Relaxed structures: Li2TaNbO6

In Li2TaNbO6, every Nb atom was replaced by V, As or Sb. Each began in the structure of Li2TaNbO6, and the atoms and the lattice relaxed within its symmetry.

Li2TaNbO6 (P4/m), unstable to distortion according to a learned potential, relaxed in BLYP+U (VASP):
{"group": "P4/m", "cell": {"a": 5.493, "c": 3.985}, "sites": [["Li", "2f", 0, 0.5, 0.5], ["Nb", "1a", 0, 0, 0], ["O", "1b", 0, 0, 0.5], ["O", "1d", 0.5, 0.5, 0.5], ["O", "4j", 0.1795, 0.3229, 0], ["Ta", "1c", 0.5, 0.5, 0]]}

Li2TaNbO6 (P4/m), unstable to distortion according to a learned potential, relaxed in MS2 (VASP):
{"group": "P4/m", "cell": {"a": 5.371, "c": 3.912}, "sites": [["Li", "2f", 0, 0.5, 0.5], ["Nb", "1a", 0, 0, 0], ["O", "1b", 0, 0, 0.5], ["O", "1d", 0.5, 0.5, 0.5], ["O", "4j", 0.1764, 0.3235, 0], ["Ta", "1c", 0.5, 0.5, 0]]}

Li2TaVO6 (P4/m), unstable to distortion according to a learned potential, relaxed in PBE (Quantum ESPRESSO):
{"group": "P4/m", "cell": {"a": 5.26, "c": 3.858}, "sites": [["Li", "2f", 0, 0.5, 0.5], ["O", "1b", 0, 0, 0.5], ["O", "1d", 0.5, 0.5, 0.5], ["O", "4j", 0.1714, 0.3131, 0], ["Ta", "1c", 0.5, 0.5, 0], ["V", "1a", 0, 0, 0]]}

Li2TaVO6 (P4/m), unstable to distortion according to a learned potential, relaxed in BLYP+U (VASP):
{"group": "P4/m", "cell": {"a": 5.327, "c": 3.891}, "sites": [["Li", "2f", 0, 0.5, 0.5], ["O", "1b", 0, 0, 0.5], ["O", "1d", 0.5, 0.5, 0.5], ["O", "4j", 0.1724, 0.3139, 0], ["Ta", "1c", 0.5, 0.5, 0], ["V", "1a", 0, 0, 0]]}

Li2TaVO6 (P4/m), unstable to distortion according to a learned potential, relaxed in MS2 (VASP):
{"group": "P4/m", "cell": {"a": 5.213, "c": 3.825}, "sites": [["Li", "2f", 0, 0.5, 0.5], ["O", "1b", 0, 0, 0.5], ["O", "1d", 0.5, 0.5, 0.5], ["O", "4j", 0.1694, 0.3151, 0], ["Ta", "1c", 0.5, 0.5, 0], ["V", "1a", 0, 0, 0]]}

Li2TaAsO6 (P4/m), unstable to distortion according to a learned potential, relaxed in PBE (Quantum ESPRESSO):
{"group": "P4/m", "cell": {"a": 5.224, "c": 3.872}, "sites": [["As", "1a", 0, 0, 0], ["Li", "2f", 0, 0.5, 0.5], ["O", "1b", 0, 0, 0.5], ["O", "1d", 0.5, 0.5, 0.5], ["O", "4j", 0.1728, 0.3075, 0], ["Ta", "1c", 0.5, 0.5, 0]]}

Li2TaAsO6 (P4/m), unstable to distortion according to a learned potential, relaxed in BLYP+U (VASP):
{"group": "P4/m", "cell": {"a": 5.265, "c": 3.898}, "sites": [["As", "1a", 0, 0, 0], ["Li", "2f", 0, 0.5, 0.5], ["O", "1b", 0, 0, 0.5], ["O", "1d", 0.5, 0.5, 0.5], ["O", "4j", 0.173, 0.3062, 0], ["Ta", "1c", 0.5, 0.5, 0]]}

Li2TaAsO6 (P4/m), unstable to distortion according to a learned potential, relaxed in MS2 (VASP):
{"group": "P4/m", "cell": {"a": 5.16, "c": 3.831}, "sites": [["As", "1a", 0, 0, 0], ["Li", "2f", 0, 0.5, 0.5], ["O", "1b", 0, 0, 0.5], ["O", "1d", 0.5, 0.5, 0.5], ["O", "4j", 0.1712, 0.3065, 0], ["Ta", "1c", 0.5, 0.5, 0]]}

Li2TaSbO6 (P4/m), unstable to distortion according to a learned potential, relaxed in BLYP+U (VASP):
{"group": "P4/m", "cell": {"a": 5.461, "c": 3.97}, "sites": [["Li", "2f", 0, 0.5, 0.5], ["O", "1b", 0, 0, 0.5], ["O", "1d", 0.5, 0.5, 0.5], ["O", "4j", 0.1788, 0.3212, 0], ["Sb", "1a", 0, 0, 0], ["Ta", "1c", 0.5, 0.5, 0]]}

Li2TaSbO6 (P4/m), unstable to distortion according to a learned potential, relaxed in MS2 (VASP):
{"group": "P4/m", "cell": {"a": 5.354, "c": 3.904}, "sites": [["Li", "2f", 0, 0.5, 0.5], ["O", "1b", 0, 0, 0.5], ["O", "1d", 0.5, 0.5, 0.5], ["O", "4j", 0.1769, 0.3219, 0], ["Sb", "1a", 0, 0, 0], ["Ta", "1c", 0.5, 0.5, 0]]}

Li2TaAsO6 (P4/m), held on the lattice of Li2TaNbO6, relaxed in PBE (Quantum ESPRESSO):
{"group": "P4/m", "cell": {"a": 5.419, "c": 3.941}, "sites": [["As", "1a", 0, 0, 0], ["Li", "2f", 0, 0.5, 0.5], ["O", "1b", 0, 0, 0.5], ["O", "1d", 0.5, 0.5, 0.5], ["O", "4j", 0.1878, 0.2953, 0], ["Ta", "1c", 0.5, 0.5, 0]]}

Li2TaAsO6 (P4/m), held on the lattice of Li2TaNbO6, relaxed in BLYP+U (VASP):
{"group": "P4/m", "cell": {"a": 5.493, "c": 3.985}, "sites": [["As", "1a", 0, 0, 0], ["Li", "2f", 0, 0.5, 0.5], ["O", "1b", 0, 0, 0.5], ["O", "1d", 0.5, 0.5, 0.5], ["O", "4j", 0.1897, 0.2936, 0], ["Ta", "1c", 0.5, 0.5, 0]]}

Li2TaAsO6 (P4/m), held on the lattice of Li2TaNbO6, relaxed in MS2 (VASP):
{"group": "P4/m", "cell": {"a": 5.371, "c": 3.912}, "sites": [["As", "1a", 0, 0, 0], ["Li", "2f", 0, 0.5, 0.5], ["O", "1b", 0, 0, 0.5], ["O", "1d", 0.5, 0.5, 0.5], ["O", "4j", 0.1884, 0.2921, 0], ["Ta", "1c", 0.5, 0.5, 0]]}
